Relaxed structures: LiAlH4

One point defect at a time was put into LiAlH4: Li vacancy; Al-on-Li antisite; H interstitial. The perfect cell has 60 atoms. Its lattice was held, and the atoms relaxed.

LiAlH4 (I41/a), relaxed in LDA (SIESTA):
{"group": "I4_1/a", "origin": 2, "cell": {"a": 4.446, "c": 9.823}, "sites": [["Al", "4a", 0, 0.25, 0.125], ["H", "16f", 0.1837, 0.0086, 0.7863], ["Li", "4b", 0, 0.25, 0.625]]}

A neutral Li vacancy in LiAlH4 (I41/a), 60-atom cell, relaxed in PBEsol (GPAW):
{"group": "I-4", "cell": {"a": 10.081, "c": 9.916}, "sites": [["Al", "2a", 0, 0, 0], ["Al", "2c", 0, 0.5, 0.25], ["Al", "8g", 0.0967, 0.2958, 0.4997], ["Al", "8g", 0.1001, 0.7993, 0.7415], ["H", "8g", 0.0187, 0.1396, 0.0865], ["H", "8g", 0.0298, 0.6381, 0.1637], ["H", "8g", 0.0327, 0.1762, 0.8379], ["H", "8g", 0.0423, 0.6741, 0.4133], ["H", "8g", 0.0617, 0.1334, 0.3403], ["H", "8g", 0.0638, 0.6204, 0.9154], ["H", "8g", 0.0643, 0.1654, 0.5958], ["H", "8g", 0.082, 0.6547, 0.6636], ["H", "8g", 0.2247, 0.2371, 0.1656], ["H", "8g", 0.2271, 0.7388, 0.0834], ["Li", "2d", 0, 0.5, 0.75], ["Li", "8g", 0.0944, 0.2983, 0], ["Li", "8g", 0.1017, 0.8047, 0.2532]]}

A neutral Li vacancy in LiAlH4 (I41/a), 60-atom cell, relaxed in LDA (SIESTA):
{"group": "I-4", "cell": {"a": 9.941, "c": 9.823}, "sites": [["Al", "2a", 0, 0, 0], ["Al", "2c", 0, 0.5, 0.25], ["Al", "8g", 0.0966, 0.2955, 0.5009], ["Al", "8g", 0.0998, 0.8, 0.7419], ["H", "8g", 0.0216, 0.1414, 0.0876], ["H", "8g", 0.0309, 0.6403, 0.1629], ["H", "8g", 0.0354, 0.1745, 0.8391], ["H", "8g", 0.0436, 0.6719, 0.4126], ["H", "8g", 0.0586, 0.1337, 0.3406], ["H", "8g", 0.0619, 0.6225, 0.9136], ["H", "8g", 0.0632, 0.1614, 0.5958], ["H", "8g", 0.0794, 0.6536, 0.6624], ["H", "8g", 0.2267, 0.2387, 0.1645], ["H", "8g", 0.2291, 0.7402, 0.0842], ["Li", "2d", 0, 0.5, 0.75], ["Li", "8g", 0.0951, 0.2987, 0.9996], ["Li", "8g", 0.1015, 0.8036, 0.252]]}

A neutral Al-on-Li antisite in LiAlH4 (I41/a), 60-atom cell, relaxed in PBEsol (GPAW):
{"group": "I-4", "cell": {"a": 10.081, "c": 9.916}, "sites": [["Al", "2a", 0, 0, 0], ["Al", "2b", 0, 0, 0.5], ["Al", "2c", 0, 0.5, 0.25], ["Al", "8g", 0.0927, 0.8002, 0.7554], ["Al", "8g", 0.0981, 0.3031, 0.5095], ["H", "8g", 0.0211, 0.6366, 0.1606], ["H", "8g", 0.0223, 0.1354, 0.0929], ["H", "8g", 0.0384, 0.6878, 0.4161], ["H", "8g", 0.0405, 0.1819, 0.8518], ["H", "8g", 0.0541, 0.6169, 0.913], ["H", "8g", 0.0601, 0.1091, 0.3362], ["H", "8g", 0.0781, 0.1684, 0.6043], ["H", "8g", 0.0806, 0.6608, 0.6664], ["H", "8g", 0.2222, 0.2347, 0.1627], ["H", "8g", 0.2252, 0.732, 0.0831], ["Li", "2d", 0, 0.5, 0.75], ["Li", "8g", 0.1028, 0.2994, 0.0026], ["Li", "8g", 0.1044, 0.798, 0.2398]]}

A neutral Al-on-Li antisite in LiAlH4 (I41/a), 60-atom cell, relaxed in LDA (SIESTA):
{"group": "I-4", "cell": {"a": 9.941, "c": 9.823}, "sites": [["Al", "2a", 0, 0, 0], ["Al", "2b", 0, 0, 0.5], ["Al", "2c", 0, 0.5, 0.25], ["Al", "8g", 0.0932, 0.7995, 0.7563], ["Al", "8g", 0.0987, 0.3045, 0.5092], ["H", "8g", 0.0231, 0.6385, 0.1595], ["H", "8g", 0.024, 0.1374, 0.0941], ["H", "8g", 0.0402, 0.6852, 0.4151], ["H", "8g", 0.0424, 0.1798, 0.8529], ["H", "8g", 0.0508, 0.6187, 0.9119], ["H", "8g", 0.059, 0.1116, 0.3366], ["H", "8g", 0.0768, 0.167, 0.6035], ["H", "8g", 0.0799, 0.6582, 0.6661], ["H", "8g", 0.2249, 0.2371, 0.161], ["H", "8g", 0.2262, 0.7345, 0.0843], ["Li", "2d", 0, 0.5, 0.75], ["Li", "8g", 0.1025, 0.2986, 0.0028], ["Li", "8g", 0.1044, 0.7983, 0.2392]]}
